Relaxed structures: Al3PAs2

In Al3PAs2, every P atom was replaced by N or Sb. Each began in the structure of Al3PAs2, and the atoms and the lattice relaxed within its symmetry.

Al3NAs2 (P3m1), unstable to distortion according to a learned potential, relaxed in PBE (VASP):
{"group": "P3m1", "cell": {"a": 3.749, "c": 18.582}, "sites": [["Al", "1a", 0, 0, 0.4913], ["Al", "1a", 0, 0, 0.9923], ["Al", "1b", "1/3", "2/3", 0.3063], ["Al", "1b", "1/3", "2/3", 0.8639], ["Al", "1c", "2/3", "1/3", 0.1783], ["Al", "1c", "2/3", "1/3", 0.677], ["As", "1a", 0, 0, 0.1238], ["As", "1a", 0, 0, 0.6235], ["As", "1b", "1/3", "2/3", 0.4383], ["As", "1c", "2/3", "1/3", 0.8089], ["N", "1b", "1/3", "2/3", 0.9659], ["N", "1c", "2/3", "1/3", 0.2806]]}
